Relaxed structures: Y3PtPd2In3

One point defect at a time was put into Y3PtPd2In3: Y vacancy; Pd vacancy; H interstitial. The perfect cell has 27 atoms. Its lattice was held, and the atoms relaxed.

Y3PtPd2In3 (P31m), relaxed in r2SCAN:
{"group": "P31m", "cell": {"a": 7.653, "c": 3.868}, "sites": [["In", "3c", 0, 0.7392, 0.5002], ["Pd", "2b", "1/3", "2/3", 0.4995], ["Pt", "1a", 0, 0, 0.0003], ["Y", "3c", 0, 0.4041, 0]]}

Y3PtPd2In3 (P31m), relaxed in PBEsol:
{"group": "P31m", "cell": {"a": 7.586, "c": 3.827}, "sites": [["In", "3c", 0, 0.2621, 0.4998], ["Pd", "2b", "1/3", "2/3", 0.5005], ["Pt", "1a", 0, 0, 0.9997], ["Y", "3c", 0, 0.5962, 0]]}

A neutral Y vacancy in Y3PtPd2In3 (P31m), 27-atom cell, relaxed in r2SCAN:
26
Lattice="7.6534 0 3.8681 -3.8267 6.628 3.8681 -3.8267 -6.628 3.8681" pbc="T T T"
In -0.939 -1.656 1.835
In 1.903 -0.015 1.835
In -1.017 1.762 1.772
Y -2.249 -3.911 3.827
Y 1.514 -2.622 3.82
Y 4.511 -0.008 3.827
Y -2.259 3.913 3.79
Y -2.963 -0.018 3.872
Pt 0.028 -0.048 3.905
Y 1.497 2.557 3.872
In -5.583 -0.1 5.71
In 2.878 4.785 5.71
Pd -0.11 -4.459 5.758
Pd 3.917 -2.134 5.758
In -0.983 1.703 5.833
Pd -3.801 2.232 5.771
Pd -0.032 4.408 5.771
Pd -3.693 -2.24 5.871
Pd 3.786 2.079 5.871
In 2.668 -4.622 5.99
In -0.849 -1.718 6.012
In 1.912 -0.124 6.012
Y -3.086 0.024 7.776
Y 1.523 2.685 7.776
Pt -0.098 0.17 7.937
Pt -0.018 0.032 11.406

A neutral Y vacancy in Y3PtPd2In3 (P31m), 27-atom cell, relaxed in PBEsol:
26
Lattice="7.5858 0 3.8275 -3.7929 6.5695 3.8275 -3.7929 -6.5695 3.8275" pbc="T T T"
In -1.012 1.753 1.743
In -0.929 -1.65 1.805
In 1.893 -0.02 1.805
Y -2.237 3.875 3.742
Y -2.221 -3.873 3.781
Y 1.501 -2.599 3.781
Y -2.93 -0.029 3.831
Y 4.465 -0.014 3.781
Y 1.49 2.524 3.831
Pt 0.025 -0.044 3.857
In -5.514 -0.101 5.648
In 2.845 4.725 5.648
Pd -0.115 -4.413 5.706
Pd 3.88 -2.107 5.706
Pd -3.766 2.21 5.699
Pd -0.031 4.367 5.699
Pd -3.652 -2.221 5.81
In -0.979 1.696 5.768
Pd 3.749 2.052 5.81
In 2.63 -4.555 5.956
In -0.841 -1.704 5.96
In 1.896 -0.124 5.96
Y -3.054 0.032 7.698
Y 1.5 2.661 7.698
Pt -0.108 0.186 7.878
Pt -0.015 0.026 11.273

A neutral Pd vacancy in Y3PtPd2In3 (P31m), 27-atom cell, relaxed in r2SCAN:
{"group": "R3", "cell": {"a": 13.256, "c": 11.604}, "sites": [["In", "9b", 0.173, 0.4222, 0.8338], ["In", "9b", 0.1733, 0.4192, 0.1666], ["In", "9b", 0.1743, 0.4216, 0.4993], ["Pd", "3a", 0, 0, 0.5031], ["Pd", "3a", 0, 0, 0.8307], ["Pd", "9b", 0.0022, 0.6673, 0.8335], ["Pt", "9b", 0.0002, 0.334, 0.3333], ["Y", "9b", 0.0632, 0.863, 0.3363], ["Y", "9b", 0.0633, 0.8638, 0.9976], ["Y", "9b", 0.0649, 0.8637, 0.6662]]}

A neutral Pd vacancy in Y3PtPd2In3 (P31m), 27-atom cell, relaxed in PBEsol:
{"group": "R3", "cell": {"a": 13.139, "c": 11.482}, "sites": [["In", "9b", 0.174, 0.4195, 0.5005], ["In", "9b", 0.1746, 0.4235, 0.167], ["In", "9b", 0.175, 0.4216, 0.8322], ["Pd", "3a", 0, 0, 0.1631], ["Pd", "3a", 0, 0, 0.8374], ["Pd", "9b", 0.0021, 0.6673, 0.1668], ["Pt", "9b", 0.0006, 0.3339, 0.9999], ["Y", "9b", 0.0633, 0.8636, 0.6698], ["Y", "9b", 0.0636, 0.8641, 0.3306], ["Y", "9b", 0.0653, 0.8638, 0.9996]]}

A neutral H interstitial in Y3PtPd2In3 (P31m), 27-atom cell, relaxed in r2SCAN:
{"group": "R3", "cell": {"a": 13.256, "c": 11.604}, "sites": [["H", "3a", 0, 0, 0.6621], ["In", "9b", 0.1735, 0.7541, 0.8304], ["In", "9b", 0.1735, 0.7539, 0.1612], ["In", "9b", 0.1741, 0.7543, 0.4964], ["Pd", "3a", 0, 0, 0.164], ["Pd", "3a", 0, 0, 0.4975], ["Pd", "3a", 0, 0, 0.8272], ["Pd", "9b", 0.0004, 0.3335, 0.8295], ["Pt", "9b", 0.0006, 0.6682, 0.6626], ["Y", "9b", 0.064, 0.1967, 0.9965], ["Y", "9b", 0.0642, 0.1981, 0.3292], ["Y", "9b", 0.0645, 0.2005, 0.6625]]}

A neutral H interstitial in Y3PtPd2In3 (P31m), 27-atom cell, relaxed in PBEsol:
{"group": "R3", "cell": {"a": 13.139, "c": 11.482}, "sites": [["H", "3a", 0, 0, 0.3309], ["In", "9b", 0.1745, 0.7544, 0.4991], ["In", "9b", 0.1746, 0.7541, 0.8303], ["In", "9b", 0.175, 0.7544, 0.1649], ["Pd", "3a", 0, 0, 0.1659], ["Pd", "3a", 0, 0, 0.4962], ["Pd", "3a", 0, 0, 0.8327], ["Pd", "9b", 0.0004, 0.3335, 0.4983], ["Pt", "9b", 0.0006, 0.6661, 0.998], ["Y", "9b", 0.0644, 0.1973, 0.6654], ["Y", "9b", 0.0646, 0.1985, 0.9979], ["Y", "9b", 0.0648, 0.2011, 0.3312]]}
